Relaxed structures: RuFeIr4

In RuFeIr4, every Ir atom was replaced by Co, Ni, Cu or Zn. Each began in the structure of RuFeIr4, and the atoms and the lattice relaxed within its symmetry.

RuFeIr4 (Pmmm), spin-polarized, relaxed in LDA (GPAW) (doubtful):
{"group": "Pmmm", "cell": {"a": 2.655, "b": 3.73, "c": 7.927}, "sites": [["Fe", "1a", 0, 0, 0], ["Ir", "2q", 0, 0, 0.3302], ["Ir", "2t", 0.5, 0.5, 0.1607], ["Ru", "1h", 0.5, 0.5, 0.5]]}

RuFeZn4 (Pmmm), spin-polarized, relaxed in LDA (GPAW) (doubtful):
{"group": "Pmmm", "cell": {"a": 2.573, "b": 3.63, "c": 7.971}, "sites": [["Fe", "1a", 0, 0, 0], ["Ru", "1h", 0.5, 0.5, 0.5], ["Zn", "2q", 0, 0, 0.3267], ["Zn", "2t", 0.5, 0.5, 0.1586]]}

RuFeCo4 (Pmmm), held on the lattice of RuFeIr4, spin-polarized, relaxed in PBEsol (VASP) (doubtful):
{"group": "Pmmm", "cell": {"a": 2.682, "b": 3.768, "c": 8.005}, "sites": [["Co", "2q", 0, 0, 0.3319], ["Co", "2t", 0.5, 0.5, 0.1682], ["Fe", "1a", 0, 0, 0], ["Ru", "1h", 0.5, 0.5, 0.5]]}
